Relaxed structures: Ba2AgAs

In Ba2AgAs, every As atom was replaced by P or Sb. Each began in the structure of Ba2AgAs, and the atoms and the lattice relaxed within its symmetry.

Ba2AgAs (R-3m), relaxed in vdW-DF3-opt1 (Quantum ESPRESSO):
{"group": "R-3m", "cell": {"a": 4.754, "c": 23.352}, "sites": [["Ag", "3a", 0, 0, 0], ["As", "3b", 0, 0, 0.5], ["Ba", "6c", 0, 0, 0.2398]]}

Ba2AgAs (R-3m), relaxed in LDA (Quantum ESPRESSO):
{"group": "R-3m", "cell": {"a": 4.698, "c": 22.555}, "sites": [["Ag", "3a", 0, 0, 0], ["As", "3b", 0, 0, 0.5], ["Ba", "6c", 0, 0, 0.2416]]}

Ba2AgAs (R-3m), relaxed in TPSSh (VASP):
{"group": "R-3m", "cell": {"a": 4.815, "c": 24.251}, "sites": [["Ag", "3a", 0, 0, 0], ["As", "3b", 0, 0, 0.5], ["Ba", "6c", 0, 0, 0.237]]}

Ba2AgAs (R-3m), relaxed in HSE06 (VASP):
{"group": "R-3m", "cell": {"a": 4.814, "c": 24.633}, "sites": [["Ag", "3a", 0, 0, 0], ["As", "3b", 0, 0, 0.5], ["Ba", "6c", 0, 0, 0.2355]]}

Ba2AgP (R-3m), relaxed in vdW-DF3-opt1 (Quantum ESPRESSO):
{"group": "R-3m", "cell": {"a": 4.651, "c": 23.674}, "sites": [["Ag", "3a", 0, 0, 0], ["Ba", "6c", 0, 0, 0.2378], ["P", "3b", 0, 0, 0.5]]}

Ba2AgP (R-3m), relaxed in LDA (Quantum ESPRESSO):
{"group": "R-3m", "cell": {"a": 4.575, "c": 23.062}, "sites": [["Ag", "3a", 0, 0, 0], ["Ba", "6c", 0, 0, 0.2392], ["P", "3b", 0, 0, 0.5]]}

Ba2AgP (R-3m), relaxed in TPSSh (VASP):
{"group": "R-3m", "cell": {"a": 4.704, "c": 24.506}, "sites": [["Ag", "3a", 0, 0, 0], ["Ba", "6c", 0, 0, 0.2351], ["P", "3b", 0, 0, 0.5]]}

Ba2AgP (R-3m), relaxed in HSE06 (VASP):
{"group": "R-3m", "cell": {"a": 4.704, "c": 24.811}, "sites": [["Ag", "3a", 0, 0, 0], ["Ba", "6c", 0, 0, 0.2338], ["P", "3b", 0, 0, 0.5]]}

Ba2AgP (R-3m), held on the lattice of Ba2AgAs, relaxed in r2SCAN (VASP):
{"group": "R-3m", "cell": {"a": 4.818, "c": 23.89}, "sites": [["Ag", "3a", 0, 0, 0], ["Ba", "6c", 0, 0, 0.2358], ["P", "3b", 0, 0, 0.5]]}

Ba2AgP (R-3m), held on the lattice of Ba2AgAs, relaxed in PBEsol (VASP):
{"group": "R-3m", "cell": {"a": 4.743, "c": 23.338}, "sites": [["Ag", "3a", 0, 0, 0], ["Ba", "6c", 0, 0, 0.2369], ["P", "3b", 0, 0, 0.5]]}

Ba2AgP (R-3m), held on the lattice of Ba2AgAs, relaxed in LDA (Quantum ESPRESSO):
{"group": "R-3m", "cell": {"a": 4.698, "c": 22.556}, "sites": [["Ag", "3a", 0, 0, 0], ["Ba", "6c", 0, 0, 0.2391], ["P", "3b", 0, 0, 0.5]]}

Ba2AgP (R-3m), held on the lattice of Ba2AgAs, relaxed in TPSSh (VASP):
{"group": "R-3m", "cell": {"a": 4.815, "c": 24.247}, "sites": [["Ag", "3a", 0, 0, 0], ["Ba", "6c", 0, 0, 0.2346], ["P", "3b", 0, 0, 0.5]]}

Ba2AgP (R-3m), held on the lattice of Ba2AgAs, relaxed in HSE06 (VASP):
{"group": "R-3m", "cell": {"a": 4.814, "c": 24.635}, "sites": [["Ag", "3a", 0, 0, 0], ["Ba", "6c", 0, 0, 0.2331], ["P", "3b", 0, 0, 0.5]]}
